Trigonal ScNi2TaO6 from first principles

The starting structure is a calculated one from the Alexandria database (agm004950144).

How was it computed?
We optimised the atoms and lattice with plane-wave PBEsol in our DFT code, keeping the symmetry. For comparison we relaxed it with the hybrid HSE06 (our DFT code) and the machine-learned potential PET-OMat-S.

Computing times, on virtual CPUs of a shared AMD EPYC server
Method | k-points | One run
PBEsol (our DFT code) | 8×8×8 | 2.1 min on 1 CPU
r2SCAN (our DFT code) | 8×8×8 | 1.7 min on 1 CPU
MGGAC (VASP) | 8×8×8 | not given
HSE06 (our DFT code) | 8×8×8 | 87 s on 12 CPUs
HSE12s (our DFT code) | 8×8×8 | 1.9 min on 12 CPUs
HSE06 (VASP) | 4×4×4 | not given
PET-OMat-S | n/a | under 1 s on 1 CPU
PBEsol+DMFT (w2dynamics) | 8×8×8 | not given
One run is the wall time to compute the 10-atom cell from scratch, at fixed geometry with those k-points, plus any analysis of its bands, orbitals and charges, which differs between methods. DMFT's k-points and times are for primitive cells, which can have fewer atoms, and one run covers its bands and all the iterations of its loop.

Bulk ScNi2TaO6 was computed with one antiparallel order, which can lower its symmetry. At its relaxed geometry under PBEsol, the parallel order ends about 70 meV per magnetic atom higher, and no other order was tried.

Where are the atoms?
The crystal is trigonal (R3). Its primitive cell in extended XYZ format, in Å:
10
Lattice="2.5382 1.4654 4.7269 -2.5382 1.4654 4.7269 0 -2.9308 4.7269" pbc="T T T"
O -0.835 -1.383 5.688
O -0.78 1.414 5.688
O 1.615 -0.032 5.688
O 0.738 1.594 8.002
O 1.012 -1.436 8.002
O -1.75 -0.158 8.002
Sc 0 0 4.214
Ni 0 0 14.119
Ni 0 0 7.039
Ta 0 0 11.337

What is known of its stability?
At 0 K, PBEsol finds no imaginary vibration at the zone centre.

What does the calculation predict?
Method | Band gap (eV) | Formation energy (eV/atom) | Volume per atom (Å³) | Bulk modulus (GPa)
PBEsol | 1.01 | −2.181 | 10.55 | 191
HSE06 | 4.72 | −2.575 | 10.82 | n/a
PET-OMat-S | n/a | n/a | 11.15 | 172

In PBEsol the gap is indirect; the valence edge is mainly Ni d and O p; the conduction edge is mainly Ni d. Dynamical mean-field theory (PBEsol+DMFT in w2dynamics; U = 8.9 eV and J = 0.93 eV on Ni d; a static U of 8 eV on O p) describes the paramagnet at 600 K. Such results depend on U and J, and a gap is typically 0.6 eV off. The paramagnet is an insulator, whose states are 51% Ni d just below the gap and 9% just above. It has a gap of about 3.6 eV and unscreened d moments of up to 1.9 μB.